Relaxed structures: PtPdNi2Ge4

Biaxial strain was applied to PtPdNi2Ge4 in the (001) plane. Positive strain is tensile. Indices refer to the conventional cell of the ordered crystal (Pm). The atoms and the rest of the lattice relaxed, so that the only stress is the imposed one.

PtPdNi2Ge4 (Pm), +0.75% biaxial strain in the (001) plane, relaxed in PBEsol (GPAW):
{"group": "Pm", "cell": {"a": 5.561, "b": 3.592, "c": 5.908, "beta": 90.03}, "sites": [["Ge", "1a", 0.1777, 0, 0.4068], ["Ge", "1a", 0.6911, 0, 0.0904], ["Ge", "1b", 0.3228, 0.5, 0.9086], ["Ge", "1b", 0.8099, 0.5, 0.5865], ["Ni", "1a", 0.5022, 0, 0.6903], ["Ni", "1b", 0.9975, 0.5, 0.1908], ["Pd", "1b", 0.4895, 0.5, 0.3137], ["Pt", "1a", 0.0093, 0, 0.8129]]}

PtPdNi2Ge4 (Pm), +1.5% biaxial strain in the (001) plane, relaxed in PBEsol (GPAW):
{"group": "Pm", "cell": {"a": 5.602, "b": 3.619, "c": 5.854, "beta": 90.04}, "sites": [["Ge", "1a", 0.1783, 0, 0.4049], ["Ge", "1a", 0.6902, 0, 0.0914], ["Ge", "1b", 0.3219, 0.5, 0.9066], ["Ge", "1b", 0.8112, 0.5, 0.5874], ["Ni", "1a", 0.5019, 0, 0.6905], ["Ni", "1b", 0.9978, 0.5, 0.1908], ["Pd", "1b", 0.4894, 0.5, 0.3146], ["Pt", "1a", 0.0094, 0, 0.8138]]}

PtPdNi2Ge4 (Pm), +2.25% biaxial strain in the (001) plane, relaxed in PBEsol (GPAW):
{"group": "Pm", "cell": {"a": 5.643, "b": 3.645, "c": 5.801, "beta": 90.05}, "sites": [["Ge", "1a", 0.1789, 0, 0.403], ["Ge", "1a", 0.6894, 0, 0.0924], ["Ge", "1b", 0.3209, 0.5, 0.9046], ["Ge", "1b", 0.8124, 0.5, 0.5882], ["Ni", "1a", 0.5015, 0, 0.6908], ["Ni", "1b", 0.9982, 0.5, 0.1908], ["Pd", "1b", 0.4893, 0.5, 0.3155], ["Pt", "1a", 0.0094, 0, 0.8147]]}

PtPdNi2Ge4 (Pm), +2.25% biaxial strain in the (001) plane, other dimensions held, relaxed in PBEsol (GPAW):
{"group": "Pm", "cell": {"a": 5.643, "b": 3.645, "c": 5.962, "beta": 90.02}, "sites": [["Ge", "1a", 0.1808, 0, 0.4067], ["Ge", "1a", 0.6936, 0, 0.0906], ["Ge", "1b", 0.3187, 0.5, 0.9082], ["Ge", "1b", 0.8086, 0.5, 0.5873], ["Ni", "1a", 0.4992, 0, 0.692], ["Ni", "1b", 0.0001, 0.5, 0.1923], ["Pd", "1b", 0.492, 0.5, 0.3118], ["Pt", "1a", 0.0071, 0, 0.8109]]}
